Relaxed structures: Ga3Al3As2Sb4

In Ga3Al3As2Sb4, every Ga atom was replaced by B or In. Each began in the structure of Ga3Al3As2Sb4, and the atoms and the lattice relaxed within its symmetry.

Ga3Al3As2Sb4 (P3m1), relaxed in LDA (GPAW):
{"group": "P3m1", "cell": {"a": 4.184, "c": 20.722}, "sites": [["Al", "1a", 0, 0, 0.1635], ["Al", "1a", 0, 0, 0.8367], ["Al", "1c", "2/3", "1/3", 0.3373], ["As", "1a", 0, 0, 0.6284], ["As", "1a", 0, 0, 0.9552], ["Ga", "1a", 0, 0, 0.5103], ["Ga", "1c", "2/3", "1/3", 0.6639], ["Ga", "1c", "2/3", "1/3", 0.9909], ["Sb", "1a", 0, 0, 0.2909], ["Sb", "1c", "2/3", "1/3", 0.1177], ["Sb", "1c", "2/3", "1/3", 0.4647], ["Sb", "1c", "2/3", "1/3", 0.7905]]}

Ga3Al3As2Sb4 (P3m1), relaxed in SG4 (VASP):
{"group": "P3m1", "cell": {"a": 4.217, "c": 20.875}, "sites": [["Al", "1a", 0, 0, 0.1634], ["Al", "1a", 0, 0, 0.837], ["Al", "1c", "2/3", "1/3", 0.3376], ["As", "1a", 0, 0, 0.6287], ["As", "1a", 0, 0, 0.9554], ["Ga", "1a", 0, 0, 0.511], ["Ga", "1c", "2/3", "1/3", 0.6633], ["Ga", "1c", "2/3", "1/3", 0.9899], ["Sb", "1a", 0, 0, 0.2909], ["Sb", "1c", "2/3", "1/3", 0.1172], ["Sb", "1c", "2/3", "1/3", 0.465], ["Sb", "1c", "2/3", "1/3", 0.7903]]}

B3Al3As2Sb4 (P3m1), relaxed in r2SCAN (VASP):
{"group": "P3m1", "cell": {"a": 3.911, "c": 19.988}, "sites": [["Al", "1a", 0, 0, 0.1607], ["Al", "1a", 0, 0, 0.8332], ["Al", "1c", "2/3", "1/3", 0.3514], ["As", "1a", 0, 0, 0.6275], ["As", "1a", 0, 0, 0.9562], ["B", "1a", 0, 0, 0.5222], ["B", "1c", "2/3", "1/3", 0.659], ["B", "1c", "2/3", "1/3", 0.9871], ["Sb", "1a", 0, 0, 0.292], ["Sb", "1c", "2/3", "1/3", 0.1018], ["Sb", "1c", "2/3", "1/3", 0.4852], ["Sb", "1c", "2/3", "1/3", 0.7735]]}

B3Al3As2Sb4 (P3m1), relaxed in PBEsol (VASP):
{"group": "P3m1", "cell": {"a": 3.86, "c": 20.062}, "sites": [["Al", "1a", 0, 0, 0.1615], ["Al", "1a", 0, 0, 0.834], ["Al", "1c", "2/3", "1/3", 0.3541], ["As", "1a", 0, 0, 0.6277], ["As", "1a", 0, 0, 0.9567], ["B", "1a", 0, 0, 0.523], ["B", "1c", "2/3", "1/3", 0.6575], ["B", "1c", "2/3", "1/3", 0.9858], ["Sb", "1a", 0, 0, 0.2919], ["Sb", "1c", "2/3", "1/3", 0.0998], ["Sb", "1c", "2/3", "1/3", 0.4871], ["Sb", "1c", "2/3", "1/3", 0.771]]}

In3Al3As2Sb4 (P3m1), relaxed in r2SCAN (VASP):
{"group": "P3m1", "cell": {"a": 4.385, "c": 21.676}, "sites": [["Al", "1a", 0, 0, 0.1656], ["Al", "1a", 0, 0, 0.8394], ["Al", "1c", "2/3", "1/3", 0.3309], ["As", "1a", 0, 0, 0.6274], ["As", "1a", 0, 0, 0.9535], ["In", "1a", 0, 0, 0.5057], ["In", "1c", "2/3", "1/3", 0.667], ["In", "1c", "2/3", "1/3", 0.9935], ["Sb", "1a", 0, 0, 0.2897], ["Sb", "1c", "2/3", "1/3", 0.1248], ["Sb", "1c", "2/3", "1/3", 0.4541], ["Sb", "1c", "2/3", "1/3", 0.7982]]}

In3Al3As2Sb4 (P3m1), relaxed in PBEsol (VASP):
{"group": "P3m1", "cell": {"a": 4.372, "c": 21.594}, "sites": [["Al", "1a", 0, 0, 0.1654], ["Al", "1a", 0, 0, 0.8392], ["Al", "1c", "2/3", "1/3", 0.3308], ["As", "1a", 0, 0, 0.6277], ["As", "1a", 0, 0, 0.9538], ["In", "1a", 0, 0, 0.506], ["In", "1c", "2/3", "1/3", 0.667], ["In", "1c", "2/3", "1/3", 0.9934], ["Sb", "1a", 0, 0, 0.2897], ["Sb", "1c", "2/3", "1/3", 0.1245], ["Sb", "1c", "2/3", "1/3", 0.4544], ["Sb", "1c", "2/3", "1/3", 0.798]]}

In3Al3As2Sb4 (P3m1), relaxed in LDA (GPAW):
{"group": "P3m1", "cell": {"a": 4.317, "c": 21.333}, "sites": [["Al", "1a", 0, 0, 0.1653], ["Al", "1a", 0, 0, 0.8389], ["Al", "1c", "2/3", "1/3", 0.331], ["As", "1a", 0, 0, 0.6277], ["As", "1a", 0, 0, 0.9539], ["In", "1a", 0, 0, 0.506], ["In", "1c", "2/3", "1/3", 0.667], ["In", "1c", "2/3", "1/3", 0.9936], ["Sb", "1a", 0, 0, 0.2897], ["Sb", "1c", "2/3", "1/3", 0.1244], ["Sb", "1c", "2/3", "1/3", 0.4546], ["Sb", "1c", "2/3", "1/3", 0.7978]]}

In3Al3As2Sb4 (P3m1), relaxed in SG4 (VASP):
{"group": "P3m1", "cell": {"a": 4.363, "c": 21.543}, "sites": [["Al", "1a", 0, 0, 0.1654], ["Al", "1a", 0, 0, 0.8394], ["Al", "1c", "2/3", "1/3", 0.3306], ["As", "1a", 0, 0, 0.6278], ["As", "1a", 0, 0, 0.9538], ["In", "1a", 0, 0, 0.5061], ["In", "1c", "2/3", "1/3", 0.667], ["In", "1c", "2/3", "1/3", 0.9933], ["Sb", "1a", 0, 0, 0.2896], ["Sb", "1c", "2/3", "1/3", 0.1246], ["Sb", "1c", "2/3", "1/3", 0.454], ["Sb", "1c", "2/3", "1/3", 0.7982]]}

In3Al3As2Sb4 (P3m1), relaxed in N12-SX (VASP):
{"group": "P3m1", "cell": {"a": 4.379, "c": 21.608}, "sites": [["Al", "1a", 0, 0, 0.166], ["Al", "1a", 0, 0, 0.8394], ["Al", "1c", "2/3", "1/3", 0.3309], ["As", "1a", 0, 0, 0.627], ["As", "1a", 0, 0, 0.9537], ["In", "1a", 0, 0, 0.5047], ["In", "1c", "2/3", "1/3", 0.6667], ["In", "1c", "2/3", "1/3", 0.9938], ["Sb", "1a", 0, 0, 0.29], ["Sb", "1c", "2/3", "1/3", 0.1252], ["Sb", "1c", "2/3", "1/3", 0.4541], ["Sb", "1c", "2/3", "1/3", 0.7982]]}

In3Al3As2Sb4 (P3m1), held on the lattice of Ga3Al3As2Sb4, relaxed in r2SCAN (VASP):
{"group": "P3m1", "cell": {"a": 4.239, "c": 20.989}, "sites": [["Al", "1a", 0, 0, 0.1655], ["Al", "1a", 0, 0, 0.8394], ["Al", "1c", "2/3", "1/3", 0.3305], ["As", "1a", 0, 0, 0.6279], ["As", "1a", 0, 0, 0.9537], ["In", "1a", 0, 0, 0.5062], ["In", "1c", "2/3", "1/3", 0.6674], ["In", "1c", "2/3", "1/3", 0.9939], ["Sb", "1a", 0, 0, 0.2893], ["Sb", "1c", "2/3", "1/3", 0.1246], ["Sb", "1c", "2/3", "1/3", 0.4534], ["Sb", "1c", "2/3", "1/3", 0.7981]]}

In3Al3As2Sb4 (P3m1), held on the lattice of Ga3Al3As2Sb4, relaxed in PBEsol (VASP):
{"group": "P3m1", "cell": {"a": 4.228, "c": 20.936}, "sites": [["Al", "1a", 0, 0, 0.1651], ["Al", "1a", 0, 0, 0.8392], ["Al", "1c", "2/3", "1/3", 0.3303], ["As", "1a", 0, 0, 0.6284], ["As", "1a", 0, 0, 0.954], ["In", "1a", 0, 0, 0.5068], ["In", "1c", "2/3", "1/3", 0.6675], ["In", "1c", "2/3", "1/3", 0.9936], ["Sb", "1a", 0, 0, 0.2891], ["Sb", "1c", "2/3", "1/3", 0.1242], ["Sb", "1c", "2/3", "1/3", 0.4535], ["Sb", "1c", "2/3", "1/3", 0.798]]}
